Orthorhombic ZrTaAl from first principles

The starting structure is a calculated one from the Alexandria database (agm005697603).

Method
The geometry is from r2SCAN (our DFT code, 500 eV cutoff) under symmetry constraints. Values from the hybrid HSE06 (our DFT code) follow a separate relaxation.

Computing times, on virtual CPUs of a shared AMD EPYC server
Method | k-points | One run
r2SCAN (our DFT code) | 10×10×10 | 57 s on 1 CPU
rMS-RPBEl (VASP) | 10×10×10 | not given
r2SCAN+SOC (our DFT code) | 10×10×10 | 78 s on 2 CPUs
HSE06 (our DFT code) | 8×8×8 | 44 s on 6 CPUs
One run is the wall time to compute the 6-atom cell from scratch, at fixed geometry with those k-points, plus any analysis of its bands, orbitals and charges, which differs between methods.

The plasma energy is the unscreened one, from the bands' slopes on the Fermi surface, which was sampled on a fine grid of its own, and not on the k-mesh. It is not the plasmon's energy, which is shifted by transitions between bands. Among metals that have been measured, Drude fits to optical data mostly come within 10% of such values for simple and noble metals. They are up to about 40% lower for transition metals and their compounds, and lower still for strongly correlated ones. The mean over directions is a root mean square. Spin-orbit coupling can matter with Ta: in tests on metals with 5d elements, it lowered the plasma energy by 5% typically and 17% at most. The resistivity is only the part that phonons cause in a perfect, ordered crystal, by the Boltzmann equation with harmonic phonons and no thermal expansion. In tests, half of 74 compounds measured 1.1 to 2 times r2SCAN's value, or 1.2 to 2.1 times PBEsol's, in part from their defects. A quarter measured more, carbides often several times as much, and a few about a third less than was computed. Spin-orbit coupling is left out, and can matter with Ta: in tests with Ta, W, Re, Ir and Pt, leaving it out put the resistivity 4 to 36% low. With a mean free path under about 3 nm a real metal's resistivity begins to saturate. That is left out, and may be why PBEsol puts titanium's and vanadium's about 25% high. Vanadium's is 60% high in r2SCAN, which makes its coupling too strong. The mean over directions is the inverse of the mean conductivity, and is near a polycrystal's value. HSE06 tends to make a metal's bands too wide and its moments too large, so a GGA is often nearer to measurement.

Structure
{"space_group": "Imma (No. 74)", "abc_angstrom": [5.323, 5.451, 7.933], "angles": [90, 90, 90], "sites": [["Al", "4a", 0, 0, 0], ["Zr", "4e", 0, 0.25, 0.617], ["Ta", "4c", 0.25, 0.25, 0.25]]}

Properties
Property | Method and value
Formation energy (eV/atom) | r2SCAN gives −0.302, HSE06 gives −0.312
Volume per atom (Å³) | r2SCAN gives 19.18, HSE06 gives 19.16
Resistivity from phonons at 300 K (mean over directions), in μΩ cm | r2SCAN gives 61.5
Drude plasma energy (mean over directions), in eV | r2SCAN gives 3.70

It has no band gap in r2SCAN, and the states at the Fermi level are mainly Zr d and Ta d. It has none in HSE06 either.

Stability
At 0 K, r2SCAN finds no imaginary vibration in a supercell of 48 atoms.